Relaxed structures: ZnSc2SnN4

In ZnSc2SnN4, a fraction x of the Sc atoms was replaced by Al. Every composition used one cell of 8 atoms with 2 of these sites, and the atoms and the lattice relaxed.

ZnSc2SnN4 (Pm), relaxed in LAK (VASP):
{"group": "Pm", "cell": {"a": 5.434, "b": 3.502, "c": 6.083, "beta": 90.08}, "sites": [["N", "1a", 0.1137, 0, 0.6671], ["N", "1a", 0.6182, 0, 0.0022], ["N", "1b", 0.1124, 0.5, 0.1639], ["N", "1b", 0.6123, 0.5, 0.4984], ["Sc", "1a", 0.5063, 0, 0.6597], ["Sc", "1b", 0.5118, 0.5, 0.1752], ["Sn", "1a", 0.0035, 0, 0.9917], ["Zn", "1b", 0.9947, 0.5, 0.5085]]}

ZnScAlSnN4 (Pm), relaxed in LAK (VASP):
{"group": "Pm", "cell": {"a": 5.378, "b": 3.363, "c": 5.873, "beta": 90.15}, "sites": [["Al", "1a", 0.4979, 0, 0.6646], ["N", "1a", 0.1457, 0, 0.6594], ["N", "1a", 0.612, 0, 0.9812], ["N", "1b", 0.1096, 0.5, 0.1654], ["N", "1b", 0.605, 0.5, 0.5264], ["Sc", "1b", 0.5077, 0.5, 0.1809], ["Sn", "1a", 0.0017, 0, 0.9793], ["Zn", "1b", 0.9932, 0.5, 0.5093]]}

ZnScAlSnN4 (Pm), relaxed in LDA (SIESTA):
{"group": "Pm", "cell": {"a": 5.265, "b": 3.313, "c": 5.77, "beta": 90.11}, "sites": [["Al", "1a", 0.5003, 0, 0.6632], ["N", "1a", 0.1422, 0, 0.6531], ["N", "1a", 0.6062, 0, 0.9843], ["N", "1b", 0.112, 0.5, 0.171], ["N", "1b", 0.6076, 0.5, 0.5252], ["Sc", "1b", 0.5089, 0.5, 0.1821], ["Sn", "1a", 0.0021, 0, 0.9791], ["Zn", "1b", 0.9934, 0.5, 0.5086]]}
